Relaxed structures: Au5Ag

Films of Au5Ag were cut with (010) or (100) faces. Each has the bulk's composition, and bare surfaces. The in-plane lattice was held at the bulk's, and all atoms relaxed.

Au5Ag (Cmmm), relaxed in r2SCAN:
{"group": "Cmmm", "cell": {"a": 4.132, "b": 12.27, "c": 4.139}, "sites": [["Ag", "2a", 0, 0, 0], ["Au", "2c", 0, 0.5, 0.5], ["Au", "4i", 0, 0.3344, 0], ["Au", "4j", 0, 0.1664, 0.5]]}

Au5Ag (Cmmm), relaxed in PBEsol:
{"group": "Cmmm", "cell": {"a": 4.098, "b": 12.16, "c": 4.078}, "sites": [["Ag", "2a", 0, 0, 0], ["Au", "2c", 0, 0.5, 0.5], ["Au", "4i", 0, 0.3342, 0], ["Au", "4j", 0, 0.1664, 0.5]]}

Au5Ag (Cmmm), relaxed in r2SCAN+D3(BJ):
{"group": "Cmmm", "cell": {"a": 4.11, "b": 12.195, "c": 4.109}, "sites": [["Ag", "2a", 0, 0, 0], ["Au", "2c", 0, 0.5, 0.5], ["Au", "4i", 0, 0.3344, 0], ["Au", "4j", 0, 0.1664, 0.5]]}

The (010) surface of Au5Ag (Cmmm), 12.4 Å film, relaxed in r2SCAN:
12
Lattice="4.1355 0 0 0 4.1345 0 0 0 23.3246" pbc="T T F"
Au 0 0 6.581
Au 2.068 2.067 6.579
Au 2.068 0 8.59
Ag 0 2.067 8.59
Au 0 0 10.627
Au 2.068 2.067 10.641
Au 2.068 0 12.684
Au 0 2.067 12.697
Ag 0 0 14.735
Au 2.068 2.067 14.734
Au 2.068 0 16.745
Au 0 2.067 16.744

The (010) surface of Au5Ag (Cmmm), 12.4 Å film, relaxed in PBEsol:
12
Lattice="4.0781 0 0 0 4.0973 0 0 0 23.3246" pbc="T T F"
Au 0 0 6.626
Au 2.039 2.049 6.626
Au 2.039 0 8.611
Ag 0 2.049 8.622
Au 0 0 10.633
Au 2.039 2.049 10.653
Au 2.039 0 12.672
Au 0 2.049 12.691
Ag 0 0 14.702
Au 2.039 2.049 14.713
Au 2.039 0 16.698
Au 0 2.049 16.699

The (010) surface of Au5Ag (Cmmm), 12.4 Å film, relaxed in r2SCAN+D3(BJ):
12
Lattice="4.1094 0 0 0 4.1098 0 0 0 23.3246" pbc="T T F"
Au 0 0 6.581
Au 2.055 2.055 6.58
Au 2.055 0 8.598
Ag 0 2.055 8.599
Au 0 0 10.629
Au 2.055 2.055 10.645
Au 2.055 0 12.68
Au 0 2.055 12.695
Ag 0 0 14.725
Au 2.055 2.055 14.727
Au 2.055 0 16.745
Au 0 2.055 16.743

The (100) surface of Au5Ag (Cmmm), 12.4 Å film, relaxed in r2SCAN:
36
Lattice="12.2706 0 0 0 4.1355 0 0 0 23.2961" pbc="T T F"
Au 2.007 0 6.518
Ag 6.135 0 6.452
Au 10.263 0 6.518
Au 0 2.068 6.518
Au 4.022 2.068 6.549
Au 8.248 2.068 6.549
Au 4.108 0 8.537
Au 8.163 0 8.537
Au 6.135 2.068 8.495
Ag 0 0 8.56
Au 2.024 2.068 8.583
Au 10.247 2.068 8.583
Au 2.032 0 10.623
Ag 6.135 0 10.582
Au 10.239 0 10.623
Au 0 2.068 10.649
Au 4.098 2.068 10.607
Au 8.173 2.068 10.607
Au 6.135 2.068 12.647
Ag 0 0 12.714
Au 4.103 0 12.673
Au 8.167 0 12.673
Au 2.038 2.068 12.689
Au 10.233 2.068 12.689
Ag 6.135 0 14.736
Au 4.112 2.068 14.713
Au 8.159 2.068 14.713
Au 2.027 0 14.759
Au 10.243 0 14.759
Au 0 2.068 14.801
Au 2.113 2.068 16.747
Au 10.157 2.068 16.747
Ag 0 0 16.844
Au 4.128 0 16.778
Au 8.143 0 16.778
Au 6.135 2.068 16.778

The (100) surface of Au5Ag (Cmmm), 12.4 Å film, relaxed in PBEsol:
36
Lattice="12.1614 0 0 0 4.0781 0 0 0 23.2961" pbc="T T F"
Ag 6.081 0 6.513
Au 1.996 0 6.564
Au 10.166 0 6.564
Au 0 2.039 6.559
Au 3.996 2.039 6.594
Au 8.166 2.039 6.594
Au 6.081 2.039 8.536
Ag 0 0 8.586
Au 4.069 0 8.574
Au 8.093 0 8.574
Au 2.007 2.039 8.602
Au 10.154 2.039 8.602
Au 2.016 0 10.628
Ag 6.081 0 10.602
Au 10.145 0 10.628
Au 0 2.039 10.65
Au 4.061 2.039 10.621
Au 8.1 2.039 10.621
Au 6.081 2.039 12.646
Ag 0 0 12.694
Au 4.064 0 12.669
Au 8.097 0 12.669
Au 2.02 2.039 12.675
Au 10.142 2.039 12.675
Au 2.012 0 14.722
Ag 6.081 0 14.71
Au 10.149 0 14.722
Au 4.074 2.039 14.694
Au 8.088 2.039 14.694
Au 0 2.039 14.76
Au 4.085 0 16.732
Au 8.076 0 16.732
Au 2.085 2.039 16.702
Au 6.081 2.039 16.737
Au 10.076 2.039 16.702
Ag 0 0 16.783

The (100) surface of Au5Ag (Cmmm), 12.4 Å film, relaxed in r2SCAN+D3(BJ):
36
Lattice="12.1964 0 0 0 4.1094 0 0 0 23.2961" pbc="T T F"
Au 1.998 0 6.52
Ag 6.098 0 6.457
Au 10.199 0 6.52
Au 0 2.055 6.52
Au 4.005 2.055 6.551
Au 8.192 2.055 6.551
Au 6.098 2.055 8.511
Ag 0 0 8.568
Au 4.083 0 8.55
Au 8.113 0 8.55
Au 2.014 2.055 8.589
Au 10.182 2.055 8.589
Au 2.019 0 10.626
Ag 6.098 0 10.591
Au 10.177 0 10.626
Au 0 2.055 10.65
Au 4.073 2.055 10.613
Au 8.124 2.055 10.613
Au 6.098 2.055 12.647
Ag 0 0 12.705
Au 4.079 0 12.67
Au 8.117 0 12.67
Au 2.026 2.055 12.683
Au 10.171 2.055 12.683
Au 2.015 0 14.746
Ag 6.098 0 14.728
Au 10.181 0 14.746
Au 4.084 2.055 14.707
Au 8.112 2.055 14.707
Au 0 2.055 14.785
Au 2.093 2.055 16.745
Au 10.103 2.055 16.745
Ag 0 0 16.839
Au 4.101 0 16.776
Au 8.096 0 16.776
Au 6.098 2.055 16.777
